CoNi3Al2 (Cm)

The starting structure is that of Al (Fm-3m), with 1/2 of the Al replaced by Ni and 1/6 of the Al replaced by Co in one ordered arrangement.

How was it computed?
The geometry is from PBEsol (VASP, 450 eV cutoff) under symmetry constraints. Single-point runs followed with r2SCAN (VASP). Values from the machine-learned potential PET-OMat-S follow a separate relaxation.

Computing times, on virtual CPUs of a shared Intel Xeon server
Method | k-points | One run
PBEsol (VASP) | 13×7×13 | not given
r2SCAN (VASP) | 13×7×13 | not given
OFR2 (VASP) | 13×7×13 | not given
PET-OMat-S | n/a | under 1 s on 1 CPU
PBEsol+DMFT (w2dynamics) | 14×8×14 | 16 min on 16 CPUs
One run is the wall time to compute the 6-atom cell from scratch, at fixed geometry with those k-points, plus any analysis of its bands, orbitals and charges, which differs between methods. DMFT's k-points and times are for primitive cells, which can have fewer atoms, and one run covers its bands and all the iterations of its loop.

The density of states is a broadened average over interpolated bands, and can be 20% or more from the value at the Fermi level itself. The spins were started parallel, and another order may lie lower.

Where are the atoms?
The crystal is monoclinic (Cm). Its primitive cell in POSCAR format:
CoNi3Al2
1.0
0 2.6228 0
-1.0482 0 4.8912
5.2721 -1.3114 0.0684
Al Co Ni
2 1 3
Direct
0.0099 0.5243 0.0197
0.3242 0.1454 0.6485
0.3334 0.6494 0.6668
0.9975 0.0132 0.9951
0.6683 0.8336 0.3367
0.6666 0.334 0.3333

What does the calculation predict?
Property | PBEsol | PET-OMat-S | r2SCAN
Formation energy (eV/atom) | −0.337 | −0.333 | n/a
Spin moment per atom (μB) | 0.17 | n/a | 0.33
Volume per atom (Å³) | 11.30 | 11.67 | n/a
Bulk modulus (GPa) | n/a | 161 | n/a
Density of states within 0.4 eV of E_F (states/eV per atom) | 0.87 | n/a | 0.68

It has no band gap in PBEsol, and the states at the Fermi level are mainly Ni d and Co d. The force field EAM disagrees on the bulk modulus, giving 83 GPa. Dynamical mean-field theory (PBEsol+DMFT in w2dynamics; U = 7.3 eV and J = 0.88 eV on Co d; U = 8.5 eV and J = 0.93 eV on Ni d) describes the paramagnet at 600 K. Such results depend on U and J. The paramagnet is a Fermi liquid. It has a mass enhancement of 1.6 and no large unscreened d moment.

What is known of its stability?
At 0 K, PET-OMat-S finds no imaginary vibration at the zone centre.